Crystal record: Zr6InC (R-3)

The starting structure is a calculated one from the Alexandria database (agm003767082).

Structure relaxed by r2SCAN in our DFT code. Also run on that structure: the hybrid HSE06 (our DFT code). Relaxed separately: PBEsol (our DFT code) and the machine-learned potential PET-OMAD-S.

Computing times, on virtual CPUs of a shared AMD EPYC server
Method | k-points | One run
r2SCAN (our DFT code) | 8×8×8 | 88 s on 1 CPU
r2SCAN (VASP) | 8×8×8 | not given
PBEsol (our DFT code) | 8×8×8 | 57 s on 1 CPU
MGGAC (VASP) | 8×8×8 | not given
r2SCAN+SOC (our DFT code) | 8×8×8 | 1.9 min on 2 CPUs
HSE06 (our DFT code) | 8×8×8 | 44 s on 12 CPUs
PET-OMAD-S | n/a | under 1 s on 1 CPU
One run is the wall time to compute the 8-atom cell from scratch, at fixed geometry with those k-points, plus any analysis of its bands, orbitals and charges, which differs between methods.

The formation energy's elemental references include diamond-cubic C. HSE06 tends to make a metal's bands too wide and its moments too large, so a GGA is often nearer to measurement. The density of states is a broadened average over interpolated bands, and can be 20% or more from the value at the Fermi level itself.

{"space_group": "R-3 (No. 148, hexagonal axes)", "abc_angstrom": [8.643, 8.643, 7.813], "angles": [90, 90, 120], "sites": [["C", "3b", 0, 0, 0.5], ["Zr", "18f", 0.1622, 0.4217, 0.0051], ["In", "3a", 0, 0, 0]]}

Property | Method and value
Formation energy (eV/atom) | r2SCAN gives −0.368, PBEsol gives −0.323, PET-OMAD-S gives −0.336
Volume per atom (Å³) | r2SCAN gives 21.06, PBEsol gives 20.27, PET-OMAD-S gives 20.25
Bulk modulus (GPa) | PBEsol gives 107, PET-OMAD-S gives 103
Density of states at E_F (states/eV per atom) | r2SCAN gives 0.90, HSE06 gives 0.66, PBEsol gives 0.99
Shear modulus (GPa) | PBEsol gives 42, PET-OMAD-S gives 50
Debye temperature from elasticity (K) | PBEsol gives 302, PET-OMAD-S gives 327
Highest phonon at Γ (cm⁻¹) | PBEsol gives 575, PET-OMAD-S gives 591

It has no band gap in r2SCAN, and the states at the Fermi level are mainly Zr d. It has none in HSE06 either.

At 0 K, PBEsol finds no imaginary vibration at the zone centre.